Relaxed structures: Cu2MnSiSSe3

In Cu2MnSiSSe3, every Mn atom was replaced by Mg, Zn or Hg. Each began in the structure of Cu2MnSiSSe3, and the atoms and the lattice relaxed within its symmetry.

Cu2MnSiSSe3 (Cm), spin-polarized, relaxed in PBEsol (GPAW):
{"group": "Cm", "cell": {"a": 7.786, "b": 7.805, "c": 6.584, "beta": 125.83}, "sites": [["Cu", "4b", 0.4974, 0.2638, 0.9988], ["Mn", "2a", 0.0218, 0.5, 0.5291], ["S", "2a", 0.3976, 0.5, 0.7598], ["Se", "2a", 0.3658, 0, 0.7712], ["Se", "4b", 0.3759, 0.2623, 0.2587], ["Si", "2a", 0.4997, 0.5, 0.5149]]}

Cu2MnSiSSe3 (Cm), spin-polarized, relaxed in PBEsol+U (VASP):
{"group": "Cm", "cell": {"a": 7.872, "b": 7.883, "c": 6.587, "beta": 126.15}, "sites": [["Cu", "4b", 0.4991, 0.2639, 0.9992], ["Mn", "2a", 0.0192, 0.5, 0.5274], ["S", "2a", 0.4037, 0.5, 0.7629], ["Se", "2a", 0.3617, 0, 0.7764], ["Se", "4b", 0.3744, 0.2683, 0.2545], ["Si", "2a", 0.4997, 0.5, 0.5158]]}

Cu2MgSiSSe3 (Cm), relaxed in PBEsol (GPAW):
{"group": "Cm", "cell": {"a": 7.919, "b": 7.921, "c": 6.59, "beta": 126.39}, "sites": [["Cu", "4b", 0.4995, 0.2636, 0.9994], ["Mg", "2a", 0.0188, 0.5, 0.5273], ["S", "2a", 0.4049, 0.5, 0.7645], ["Se", "2a", 0.3615, 0, 0.7779], ["Se", "4b", 0.3737, 0.2692, 0.2528], ["Si", "2a", 0.4998, 0.5, 0.5159]]}

Cu2MgSiSSe3 (Cm), relaxed in PBEsol+U (VASP):
{"group": "Cm", "cell": {"a": 7.902, "b": 7.913, "c": 6.589, "beta": 126.28}, "sites": [["Cu", "4b", 0.4998, 0.264, 0.9995], ["Mg", "2a", 0.0179, 0.5, 0.526], ["S", "2a", 0.4049, 0.5, 0.7638], ["Se", "2a", 0.3609, 0, 0.7783], ["Se", "4b", 0.3741, 0.2701, 0.2533], ["Si", "2a", 0.4998, 0.5, 0.5163]]}

Cu2ZnSiSSe3 (Cm), relaxed in r2SCAN (VASP):
{"group": "Cm", "cell": {"a": 7.67, "b": 7.731, "c": 6.656, "beta": 124.77}, "sites": [["Cu", "4b", 0.4989, 0.2645, 0.9997], ["S", "2a", 0.392, 0.5, 0.7556], ["Se", "2a", 0.367, 0, 0.769], ["Se", "4b", 0.3795, 0.2629, 0.2641], ["Si", "2a", 0.0008, 0, 0.5181], ["Zn", "2a", 0.0149, 0.5, 0.5196]]}

Cu2ZnSiSSe3 (Cm), relaxed in PBEsol (GPAW):
{"group": "Cm", "cell": {"a": 7.645, "b": 7.706, "c": 6.621, "beta": 124.87}, "sites": [["Cu", "4b", 0.4995, 0.2646, 0.9999], ["S", "2a", 0.3907, 0.5, 0.7578], ["Se", "2a", 0.3701, 0, 0.7722], ["Se", "4b", 0.3785, 0.2611, 0.2612], ["Si", "2a", 0.0005, 0, 0.5179], ["Zn", "2a", 0.0142, 0.5, 0.5199]]}

Cu2ZnSiSSe3 (Cm), relaxed in PBEsol+U (VASP):
{"group": "Cm", "cell": {"a": 7.588, "b": 7.656, "c": 6.614, "beta": 124.65}, "sites": [["Cu", "4b", 0.4991, 0.265, 0.9998], ["S", "2a", 0.388, 0.5, 0.7547], ["Se", "2a", 0.3702, 0, 0.77], ["Se", "4b", 0.3798, 0.2595, 0.2639], ["Si", "2a", 0.0003, 0, 0.5173], ["Zn", "2a", 0.0151, 0.5, 0.5206]]}

Cu2HgSiSSe3 (Cm), relaxed in PBEsol+U (VASP):
{"group": "Cm", "cell": {"a": 7.949, "b": 7.988, "c": 6.642, "beta": 126.24}, "sites": [["Cu", "4b", 0.003, 0.2352, 0], ["Hg", "2a", 0.0042, 0.5, 0.5141], ["S", "2a", 0.4111, 0.5, 0.7702], ["Se", "2a", 0.3618, 0, 0.7903], ["Se", "4b", 0.3732, 0.2782, 0.2469], ["Si", "2a", 0.0018, 0, 0.5217]]}

Cu2MgSiSSe3 (Cm), held on the lattice of Cu2MnSiSSe3, relaxed in r2SCAN (VASP):
{"group": "Cm", "cell": {"a": 7.86, "b": 7.882, "c": 6.623, "beta": 125.91}, "sites": [["Cu", "4b", 0.499, 0.2641, 0.9993], ["Mg", "2a", 0.018, 0.5, 0.5254], ["S", "2a", 0.4032, 0.5, 0.7607], ["Se", "2a", 0.3602, 0, 0.7737], ["Se", "4b", 0.3759, 0.2696, 0.2576], ["Si", "2a", 0.0003, 0, 0.5165]]}

Cu2MgSiSSe3 (Cm), held on the lattice of Cu2MnSiSSe3, relaxed in PBEsol (GPAW):
{"group": "Cm", "cell": {"a": 7.786, "b": 7.805, "c": 6.584, "beta": 125.83}, "sites": [["Cu", "4b", 0.4992, 0.264, 0.9992], ["Mg", "2a", 0.0185, 0.5, 0.5273], ["S", "2a", 0.404, 0.5, 0.7639], ["Se", "2a", 0.3626, 0, 0.7781], ["Se", "4b", 0.3741, 0.2681, 0.2534], ["Si", "2a", 0.4997, 0.5, 0.5154]]}

Cu2MgSiSSe3 (Cm), held on the lattice of Cu2MnSiSSe3, relaxed in PBEsol+U (VASP):
{"group": "Cm", "cell": {"a": 7.872, "b": 7.883, "c": 6.587, "beta": 126.14}, "sites": [["Cu", "4b", 0.4998, 0.264, 0.9995], ["Mg", "2a", 0.0179, 0.5, 0.5262], ["S", "2a", 0.4047, 0.5, 0.7637], ["Se", "2a", 0.3611, 0, 0.7782], ["Se", "4b", 0.3742, 0.2698, 0.2534], ["Si", "2a", 0.4998, 0.5, 0.5161]]}
